Computed properties of RbKNb2O6 (I4mm)

This crystal was derived from KNbO3 (P4mm) by replacing 50% of the K by Rb in an ordered pattern.

Method
We optimised the atoms and lattice with plane-wave r2SCAN in our DFT code, keeping the symmetry. We then ran the hybrid DD-r2SCANH (our DFT code) on the result. For comparison we relaxed it with PBEsol (our DFT code).

Computing times, on virtual CPUs of a shared AMD EPYC server
Method | k-points | One run
r2SCAN (our DFT code) | 7×7×7 | 67 s on 1 CPU
r2SCAN (VASP) | 7×7×7 | not given
PBEsol (our DFT code) | 7×7×7 | 63 s on 1 CPU
r2SCAN+rVV10 (our DFT code) | 7×7×7 | 44 s on 1 CPU
TM (VASP) | 7×7×7 | not given
DD-r2SCANH (our DFT code) | 4×4×4 | 68 s on 2 CPUs
RPA@r2SCAN (VASP) | n/a | not given
One run is the wall time to compute the 10-atom cell from scratch, at fixed geometry with those k-points, plus any analysis of its bands, orbitals and charges, which differs between methods. One run of DD-r2SCANH (our DFT code) leaves out the run for its permittivity. The RPA's time for a cell covers about twenty starts of its program, on the primitive cell and several k-meshes, which count as one run.

DD-r2SCANH is a dielectric-dependent global hybrid on r2SCAN, whose share of exact exchange is 1/ε∞. By the cell's electronic permittivity in r2SCAN, 1/ε∞ is 20.1%.

Properties
Property | r2SCAN | DD-r2SCANH | PBEsol
Band gap (eV) | 1.98 | 3.54 | 1.55
Formation energy (eV/atom) | −2.735 | n/a | −2.564
Volume per atom (Å³) | 13.38 | n/a | 13.11
Long-wavelength refractive index | n/a | n/a | 2.39

In r2SCAN the gap is direct in this ordered cell; the valence edge is mainly O p; the conduction edge is mainly Nb d. The hybrid HSE06 in our DFT code has no result, as it relaxes the crystal to another structure.

Stability
At 0 K, r2SCAN finds it unstable, with imaginary vibration at the zone centre (down to 119i cm⁻¹). The RPA's numerical error is about 5 meV per atom in a crystal with a clear gap and 15 in one without, or at times three times that, so it doesn't resolve smaller differences. In RPA@r2SCAN (VASP), at the r2SCAN geometry, this crystal's formation energy from the elements is −2.662 eV/atom.

Structure
The crystal is tetragonal (I4mm). Its primitive cell in fractional coordinates:
a, b, c = 5.639, 5.639, 5.796 Å; α, β, γ = 119.11°, 119.11°, 90°
O 0.0208 0.5208 0.0415
O 0.5208 0.0208 0.0415
O 0.0132 0.0132 0.5254
O 0.5121 0.5121 0.5254
O 0.5121 0.0132 0.5254
O 0.0132 0.5121 0.5254
Rb 0.0002 0.0002 0.0005
K 0.4967 0.4967 0.9934
Nb 0.2378 0.7378 0.4757
Nb 0.7378 0.2378 0.4757

Nb has 6 O at 1.83 to 2.38 Å.